Relaxed structures: La3Rh2NiSn3

In La3Rh2NiSn3, every Rh atom was replaced by Co, Ru or Ag. Each began in the structure of La3Rh2NiSn3, and the atoms and the lattice relaxed within its symmetry.

La3Rh2NiSn3 (P-62m), relaxed in PBEsol (our DFT code):
{"group": "P-62m", "cell": {"a": 7.452, "c": 4.093}, "sites": [["La", "3f", 0, 0.4166, 0], ["Ni", "1a", 0, 0, 0], ["Rh", "2d", "1/3", "2/3", 0.5], ["Sn", "3g", 0, 0.758, 0.5]]}

La3Rh2NiSn3 (P-62m), relaxed in LDA (VASP):
{"group": "P-62m", "cell": {"a": 7.396, "c": 4.066}, "sites": [["La", "3f", 0, 0.4169, 0], ["Ni", "1a", 0, 0, 0], ["Rh", "2d", "1/3", "2/3", 0.5], ["Sn", "3g", 0, 0.7582, 0.5]]}

La3Rh2NiSn3 (P-62m), relaxed in SG4 (VASP):
{"group": "P-62m", "cell": {"a": 7.442, "c": 4.094}, "sites": [["La", "3f", 0, 0.4166, 0], ["Ni", "1a", 0, 0, 0], ["Rh", "2d", "1/3", "2/3", 0.5], ["Sn", "3g", 0, 0.7578, 0.5]]}

La3Rh2NiSn3 (P-62m), relaxed in HSE06 (our DFT code):
{"group": "P-62m", "cell": {"a": 7.54, "c": 4.102}, "sites": [["La", "3f", 0, 0.4174, 0], ["Ni", "1a", 0, 0, 0], ["Rh", "2d", "1/3", "2/3", 0.5], ["Sn", "3g", 0, 0.7595, 0.5]]}

La3Co2NiSn3 (P-62m), relaxed in PBEsol (our DFT code):
{"group": "P-62m", "cell": {"a": 7.29, "c": 4.096}, "sites": [["Co", "2d", "1/3", "2/3", 0.5], ["La", "3f", 0, 0.419, 0], ["Ni", "1a", 0, 0, 0], ["Sn", "3g", 0, 0.7527, 0.5]]}

La3Co2NiSn3 (P-62m), relaxed in LDA (VASP):
{"group": "P-62m", "cell": {"a": 7.229, "c": 4.064}, "sites": [["Co", "2d", "1/3", "2/3", 0.5], ["La", "3f", 0, 0.4196, 0], ["Ni", "1a", 0, 0, 0], ["Sn", "3g", 0, 0.7528, 0.5]]}

La3Co2NiSn3 (P-62m), relaxed in SG4 (VASP):
{"group": "P-62m", "cell": {"a": 7.285, "c": 4.095}, "sites": [["Co", "2d", "1/3", "2/3", 0.5], ["La", "3f", 0, 0.419, 0], ["Ni", "1a", 0, 0, 0], ["Sn", "3g", 0, 0.7528, 0.5]]}

La3Ru2NiSn3 (P-62m), relaxed in PBEsol (our DFT code):
{"group": "P-62m", "cell": {"a": 7.358, "c": 4.167}, "sites": [["La", "3f", 0, 0.4165, 0], ["Ni", "1a", 0, 0, 0], ["Ru", "2d", "1/3", "2/3", 0.5], ["Sn", "3g", 0, 0.756, 0.5]]}

La3Ru2NiSn3 (P-62m), relaxed in LDA (VASP):
{"group": "P-62m", "cell": {"a": 7.307, "c": 4.136}, "sites": [["La", "3f", 0, 0.4168, 0], ["Ni", "1a", 0, 0, 0], ["Ru", "2d", "1/3", "2/3", 0.5], ["Sn", "3g", 0, 0.7563, 0.5]]}

La3Ru2NiSn3 (P-62m), relaxed in SG4 (VASP):
{"group": "P-62m", "cell": {"a": 7.348, "c": 4.168}, "sites": [["La", "3f", 0, 0.4166, 0], ["Ni", "1a", 0, 0, 0], ["Ru", "2d", "1/3", "2/3", 0.5], ["Sn", "3g", 0, 0.7561, 0.5]]}

La3Ag2NiSn3 (P-62m), relaxed in PBEsol (our DFT code):
{"group": "P-62m", "cell": {"a": 7.732, "c": 4.151}, "sites": [["Ag", "2d", "1/3", "2/3", 0.5], ["La", "3f", 0, 0.3952, 0], ["Ni", "1a", 0, 0, 0], ["Sn", "3g", 0, 0.763, 0.5]]}

La3Ag2NiSn3 (P-62m), relaxed in LDA (VASP):
{"group": "P-62m", "cell": {"a": 7.67, "c": 4.108}, "sites": [["Ag", "2d", "1/3", "2/3", 0.5], ["La", "3f", 0, 0.3963, 0], ["Ni", "1a", 0, 0, 0], ["Sn", "3g", 0, 0.7631, 0.5]]}

La3Ag2NiSn3 (P-62m), relaxed in SG4 (VASP):
{"group": "P-62m", "cell": {"a": 7.718, "c": 4.155}, "sites": [["Ag", "2d", "1/3", "2/3", 0.5], ["La", "3f", 0, 0.3956, 0], ["Ni", "1a", 0, 0, 0], ["Sn", "3g", 0, 0.7627, 0.5]]}

La3Ag2NiSn3 (P-62m), relaxed in HSE06 (our DFT code):
{"group": "P-62m", "cell": {"a": 7.828, "c": 4.202}, "sites": [["Ag", "2d", "1/3", "2/3", 0.5], ["La", "3f", 0, 0.3938, 0], ["Ni", "1a", 0, 0, 0], ["Sn", "3g", 0, 0.765, 0.5]]}
